Computed properties of In5N4Sb (I-4)

This crystal was derived from In5As4Sb (I-4; itself made from InAs by substitution) by replacing As by N.

Structure relaxed by r2SCAN in our DFT code. Relaxed separately: the hybrid HSE06 (our DFT code), PBEsol (our DFT code) and the machine-learned potential PET-OMat-S.

Computing times, on virtual CPUs of a shared AMD EPYC server
Method | k-points | One run
r2SCAN (our DFT code) | 5×5×5 | 45 s on 1 CPU
PBEsol (our DFT code) | 5×5×5 | 30 s on 1 CPU
mBJ (VASP) | 5×5×5 | not given
HSE06 (our DFT code) | 3×3×3 | 68 s on 1 CPU
PET-OMat-S | n/a | under 1 s on 1 CPU
One run is the wall time to compute the 10-atom cell from scratch, at fixed geometry with those k-points, plus any analysis of its bands, orbitals and charges, which differs between methods. Semilocal runs correct the energies, forces and stresses of HSE06 (our DFT code) for a coarse k-mesh, and a single run's time leaves them out.

Spin-orbit coupling is left out of the properties listed below, though the crystal holds Sb. The hardness isn't simulated, but is estimated as 0.151 times the shear modulus, by Teter's empirical rule. In tests on known covalent crystals, that was typically within 20% of the measured hardness, and at times 50% off. It leaves out the hardening of real samples by alloying, dopants and other defects. The HSE06 k-mesh is coarse, which can put its gap about 0.1 eV off.

The crystal is tetragonal, I-4 (No. 82), with a = 8.266 Å, c = 5.368 Å. Its sites are N 8g (0.186, 0.097, 0.244); In 8g (0.731, 0.122, 0.057), 2b (0, 0, 1/2); Sb 2c (0, 1/2, 1/4).

Property | Method and value
Band gap (eV) | r2SCAN gives 0.00, HSE06 gives 0.17, PBEsol gives 0.00
Formation energy (eV/atom) | r2SCAN gives 0.061, HSE06 gives 0.213, PBEsol gives 0.152, PET-OMat-S gives 0.175
Volume per atom (Å³) | r2SCAN gives 18.34, HSE06 gives 18.14, PBEsol gives 18.14, PET-OMat-S gives 18.96
Bulk modulus (GPa) | PBEsol gives 103, PET-OMat-S gives 89
Vickers hardness estimate (GPa) | PBEsol gives 5.8, PET-OMat-S gives 5.7
Shear modulus (GPa) | PBEsol gives 38, PET-OMat-S gives 38

It has no band gap in r2SCAN. The tight-binding model GFN1-xTB disagrees on the Vickers hardness estimate, giving 2.4 GPa.

At 0 K, r2SCAN finds no imaginary vibration at the zone centre. In r2SCAN it is unstable against its elements.